Monoclinic TaSn3S8 from first principles

The starting structure is that of SnS2 (P-3m1), with 1/4 of the Sn replaced by Ta in one ordered arrangement.

We optimised the atoms and lattice with plane-wave r2SCAN+D3(BJ) in our DFT code, keeping the symmetry. We then ran the hybrid HSE06+D3(BJ) (our DFT code) on the result. For comparison we relaxed it with rVV10 (our DFT code) and optPBE-vdW (VASP).

Computing times, on virtual CPUs of a shared Intel Xeon server
Method | k-points | One run
r2SCAN+D3(BJ) (our DFT code) | 9×9×9 | 3.6 min on 6 CPUs
r2SCAN+D3(BJ) (VASP) | 9×9×9 | not given
rVV10 (our DFT code) | 9×9×9 | 2.3 min on 4 CPUs
optPBE-vdW (VASP) | 9×9×9 | not given
r2SCAN (our DFT code) | 9×9×9 | 3.5 min on 4 CPUs
HSE06+D3(BJ) (our DFT code) | 9×9×9 | 4.4 min on 16 CPUs
One run is the wall time to compute the 12-atom cell from scratch, at fixed geometry with those k-points, plus any analysis of its bands, orbitals and charges, which differs between methods.

The formation energy's elemental references include the S8 molecule. HSE06+D3(BJ) tends to make a metal's bands too wide and its moments too large, so a GGA is often nearer to measurement. optPBE-vdW is a nonlocal van der Waals functional whose exchange was fitted to molecular dimers. The density of states is a broadened average over interpolated bands, and can be 20% or more from the value at the Fermi level itself.

Property | Method and value
Formation energy (eV/atom) | r2SCAN+D3(BJ) gives −0.731, rVV10 gives −0.637, optPBE-vdW gives −0.651
Volume per atom (Å³) | r2SCAN+D3(BJ) gives 22.53, rVV10 gives 23.19, optPBE-vdW gives 23.75
Bulk modulus (GPa) | rVV10 gives 36
Density of states within 0.4 eV of E_F (states/eV per atom) | r2SCAN+D3(BJ) gives 0.17, HSE06+D3(BJ) gives 0.12, rVV10 gives 0.22, optPBE-vdW gives 0.21
Shear modulus (GPa) | rVV10 gives 21
Highest phonon at Γ (cm⁻¹) | rVV10 gives 326

It has no band gap in r2SCAN+D3(BJ), and the states at the Fermi level are mainly Ta d and S p. It has none in HSE06+D3(BJ) either.

At 0 K, rVV10 finds a vibration that is very soft or unstable.

data_TaSn3S8
_symmetry_space_group_name_H-M 'C2/m'
_symmetry_Int_Tables_number 12
_cell_length_a 13.363
_cell_length_b 3.579
_cell_length_c 12.851
_cell_angle_alpha 90
_cell_angle_beta 118.4
_cell_angle_gamma 90
loop_
_atom_site_label
_atom_site_fract_x
_atom_site_fract_y
_atom_site_fract_z
S1 0.874 0 0.1023
S2 0.38 0 0.3621
S3 0.625 0 0.1453
S4 0.1187 0 0.402
Sn1 0 0 0
Sn2 0.4981 0 0.2473
Ta1 0 0 0.5